Orthorhombic NiPd8In5 from first principles

NiPd8In5 was built from NiAg8In5 (Amm2; itself made from Ag by substitution) by replacing Ag by Pd.

Structure relaxed by r2SCAN in our DFT code. Relaxed separately: PBEsol (our DFT code), the machine-learned potential MACE-MPA-0 and SOGGA (VASP).

Computing times, on virtual CPUs of a shared Intel Xeon server
Method | k-points | One run
r2SCAN (our DFT code) | 11×8×11 | 4.1 min on 8 CPUs
PBEsol (our DFT code) | 11×8×11 | 4 min on 6 CPUs
SOGGA (VASP) | 11×8×11 | not given
r2SCAN+rVV10 (our DFT code) | 11×8×11 | 4.4 min on 4 CPUs
MACE-MPA-0 | n/a | under 1 s on 1 CPU
PBEsol+DMFT (w2dynamics) | 10×8×8 | not given
One run is the wall time to compute the 14-atom cell from scratch, at fixed geometry with those k-points, plus any analysis of its bands, orbitals and charges, which differs between methods. DMFT's k-points and times are for primitive cells, which can have fewer atoms, and one run covers its bands and all the iterations of its loop.

The cell's proportions changed by 59% as it relaxed. The properties listed below are for a state with no moment on Ni. SOGGA is a GGA for solids, which keeps the gradient expansion to second order. The density of states is a broadened average over interpolated bands, and can be 20% or more from the value at the Fermi level itself.

The crystal is orthorhombic, Amm2 (No. 38), with a = 3.893 Å, b = 4.033 Å, c = 29.269 Å. Its sites are Ni 2a (0, 0, 0.6059); Pd 2a (0, 0, 0.0410), 2b (1/2, 0, 0.5396), 2a (0, 0, 0.1725), 2a (0, 0, 0.7461), 2b (1/2, 0, 0.2472), 2a (0, 0, 0.3202), 2b (1/2, 0, 0.3951), 2b (1/2, 0, 0.9679); In 2b (1/2, 0, 0.1036), 2b (1/2, 0, 0.6809), 2b (1/2, 0, 0.8128), 2a (0, 0, 0.8938), 2a (0, 0, 0.4735).

Formation energy (eV/atom): r2SCAN gives −0.453, PBEsol gives −0.427, MACE-MPA-0 gives −0.425, SOGGA gives −0.439
Volume per atom (Å³): r2SCAN gives 16.41, PBEsol gives 16.07, MACE-MPA-0 gives 16.97, SOGGA gives 15.88
Bulk modulus (GPa): MACE-MPA-0 gives 111
Density of states within 0.4 eV of E_F (states/eV per atom): r2SCAN gives 0.43, PBEsol gives 0.45, SOGGA gives 0.45

It has no band gap in r2SCAN, and the states at the Fermi level are mainly Pd d, In p and Ni d. Dynamical mean-field theory (PBEsol+DMFT in w2dynamics; U = 8.5 eV and J = 0.93 eV on Ni d; U = 5.1 eV and J = 0.7 eV on Pd d) describes the paramagnet at 600 K. Such results depend on U and J. The paramagnet is a Fermi liquid. It has a mass enhancement of 1.4 and no large unscreened d moment.

At 0 K, MACE-MPA-0 finds no imaginary vibration in a supercell of 56 atoms.